Computed properties of RbKHF (I-4m2)

This crystal was modelled from Cs2HF (P4/mmm; itself made from CsF by substitution) by replacing Cs by K, then replacing 50% of the K by Rb in an ordered pattern.

How was it computed?
Our DFT code relaxed the cell in PBEsol, with our DFT code's soft PAW datasets, plane waves to 420 eV, Gaussian smearing of 0.02 eV. That geometry also served for the hybrid HSE06 (VASP).

Computing times, on virtual CPUs of a shared Intel Xeon (Granite Rapids) server
Method | k-points | One run
PBEsol (our DFT code) | 5×5×5 | 40 s on 1 CPU
r2SCAN (our DFT code) | 5×5×5 | 23 s on 1 CPU
HSE06 (VASP) | 3×3×3 | not given
One run is the wall time to compute the 8-atom cell from scratch, at fixed geometry with those k-points, plus any analysis of its bands, orbitals and charges, which differs between methods.

The HSE06 k-mesh misses a band edge, which was reached by a step of 0.51 eV along the PBEsol bands.

Where are the atoms?
The crystal is tetragonal (I-4m2). Its primitive cell in JSON:
{"lattice_angstrom": [[0.0, 5.5934, 0.0], [0.0, 0.0, -5.5934], [-5.5531, -2.7967, 2.7967]], "species": ["H", "H", "F", "F", "Rb", "Rb", "K", "K"], "fractional": [[0.2585, 0.2585, 0.5171], [0.7415, 0.7415, 0.4829], [0.0077, 0.5077, 0.0154], [0.4923, 0.9923, 0.9846], [0.0, 0.0, 0.0], [0.75, 0.25, 0.5], [0.5, 0.5, 0.0], [0.25, 0.75, 0.5]]}

What is known of its stability?
At 0 K, PBEsol finds no imaginary vibration at the zone centre. Its PBEsol energy of mixing from K2HF and Rb2HF in the P4/mmm structure is +6 meV/atom.

What does the calculation predict?
Property | Method and value
Band gap (eV) | PBEsol gives 3.44, HSE06 gives 4.75
Formation energy (eV/atom) | PBEsol gives −1.435
Volume per atom (Å³) | PBEsol gives 21.72
Mean static permittivity | PBEsol gives 8.6

In PBEsol the gap is direct in this ordered cell; the valence edge is mainly H s. Local-orbital RPBE in the program SIESTA disagrees on the volume per atom, giving 25.20 Å³.